Crystal record: Mg3FeTe4 (P-4m2)

Mg3FeTe4 was built from Mg3MnTe4 (P-4m2) by replacing Mn by Fe.

The geometry is from LDA (VASP, 500 eV cutoff) under symmetry constraints. Values from the machine-learned potential PET-OMat-S follow a separate relaxation.

Computing times, on virtual CPUs of a shared server
Method | k-points | One run
LDA (VASP) | 5×5×3 | 2.9 min on 6 CPUs
PET-OMat-S | n/a | under 1 s on 1 CPU
One run is the wall time to compute the 16-atom cell from scratch, at fixed geometry with those k-points, plus any analysis of its bands, orbitals and charges, which differs between methods.

The density of states is a broadened average over interpolated bands, and can be 20% or more from the value at the Fermi level itself. Bulk Mg3FeTe4 was computed with one antiparallel order, which can lower its symmetry. At its relaxed geometry under LDA, the parallel order ends about 255 meV per magnetic atom higher, and no other order was tried.

The crystal is tetragonal (P-4m2). Its 16-atom cell in POSCAR format:
Mg3FeTe4
1.0
4.4151 -4.4151 0
4.4151 4.4151 0
0 0 12.4069
Mg Fe Te
6 2 8
Direct
0 0 0.7646
0 0.5 0.5
0 0 0.2354
0.5 0.5 0.7646
0.5 0 0.5
0.5 0.5 0.2354
0 0.5 0
0.5 0 0
0.75 0.25 0.3677
0.25 0.25 0.1005
0.75 0.25 0.8995
0.25 0.25 0.6323
0.25 0.75 0.3677
0.75 0.75 0.1005
0.25 0.75 0.8995
0.75 0.75 0.6323

Method | Formation energy (eV/atom) | Volume per atom (Å³) | Bulk modulus (GPa) | Density of states within 0.4 eV of E_F (states/eV per atom)
LDA | −0.495 | 30.23 | n/a | 0.41
PET-OMat-S | −0.565 | 33.11 | 37 | n/a

It has no band gap in LDA, and the states at the Fermi level are mainly Fe d.

At 0 K, PET-OMat-S finds no imaginary vibration in a supercell of 64 atoms.